Relaxed structures: In2Al2P3As

One point defect at a time was put into In2Al2P3As: In-on-Al antisite (next to 4 P); P vacancy (site 2 of 2). The perfect cell has 32 atoms. Its lattice was held, and the atoms relaxed.

In2Al2P3As (Pmm2), relaxed in r2SCAN:
{"group": "Pmm2", "cell": {"a": 4.058, "b": 8.093, "c": 5.74}, "sites": [["Al", "1c", 0.5, 0, 0.4888], ["Al", "1d", 0.5, 0.5, 0.5034], ["As", "1a", 0, 0, 0.7282], ["In", "2g", 0, 0.2557, 0.0042], ["P", "1b", 0, 0.5, 0.727], ["P", "2h", 0.5, 0.2532, 0.2721]]}

A neutral In-on-Al antisite (next to 4 P) in In2Al2P3As (Pmm2), 32-atom cell, relaxed in r2SCAN:
{"group": "Fmm2", "cell": {"a": 16.186, "b": 16.23, "c": 11.481}, "sites": [["Al", "4a", 0, 0, 0.8768], ["Al", "8b", 0.25, 0.25, 0.3695], ["Al", "8c", 0, 0.2476, 0.8771], ["Al", "8d", 0.2476, 0, 0.8688], ["As", "16e", 0.2493, 0.1251, 0.4879], ["In", "4a", 0, 0, 0.3773], ["In", "16e", 0.1233, 0.1262, 0.1251], ["In", "16e", 0.1234, 0.1261, 0.6291], ["P", "8c", 0, 0.1238, 0.9891], ["P", "8c", 0, 0.1326, 0.4957], ["P", "8d", 0.1221, 0, 0.7604], ["P", "8d", 0.1308, 0, 0.2537], ["P", "16e", 0.1237, 0.2494, 0.2622]]}

A neutral In-on-Al antisite (next to 4 P) in In2Al2P3As (Pmm2), 32-atom cell, relaxed in PBE:
{"group": "Fmm2", "cell": {"a": 16.312, "b": 16.358, "c": 11.569}, "sites": [["Al", "4a", 0, 0, 0.877], ["Al", "8b", 0.25, 0.25, 0.369], ["Al", "8c", 0, 0.2475, 0.8773], ["Al", "8d", 0.2475, 0, 0.8682], ["As", "16e", 0.2492, 0.1251, 0.4876], ["In", "4a", 0, 0, 0.3774], ["In", "16e", 0.1232, 0.1262, 0.6294], ["In", "16e", 0.1232, 0.1263, 0.1252], ["P", "8c", 0, 0.1237, 0.9889], ["P", "8c", 0, 0.1328, 0.4956], ["P", "8d", 0.1219, 0, 0.7606], ["P", "8d", 0.1309, 0, 0.2538], ["P", "16e", 0.1236, 0.2493, 0.2626]]}

A neutral P vacancy (site 2 of 2) in In2Al2P3As (Pmm2), 32-atom cell, spin-polarized, relaxed in PBE:
31
Lattice="0 8.1559 5.7843 0 -8.1559 5.7843 8.1792 0 -5.7843" pbc="T T T"
As 8.154 0.027 -4.163
Al 6.08 0.034 -2.789
P 6.133 -2.069 -1.575
P 6.203 2.067 -1.517
In 8.163 -6.052 -0.025
In 4.119 -2.119 0.026
In 8.143 -2.049 0.04
In 4.106 2.104 -0.025
In 8.15 6.037 0.026
P 4.07 -4.154 1.558
As 4.115 0.027 1.621
P 4.089 4.063 1.639
Al 2.045 -0.346 2.846
Al 2.045 -4.12 2.858
Al 6.094 -4.119 2.896
Al 6.174 4.037 2.896
Al 2.045 4.293 2.853
Al 6.189 0.034 2.995
P 2.045 -6.103 4.229
P 6.136 -2.069 4.209
P 2.045 -2.178 4.301
P 6.066 2.067 4.267
P 2.045 6.162 4.286
In 0.398 2.131 5.481
In 3.692 2.131 5.481
In 4.126 -2.049 5.824
As 0.018 0.112 7.311
As 4.071 0.112 7.311
P 0.019 4.002 7.342
P 0 -4.093 7.423
Al 2.045 0.014 8.721
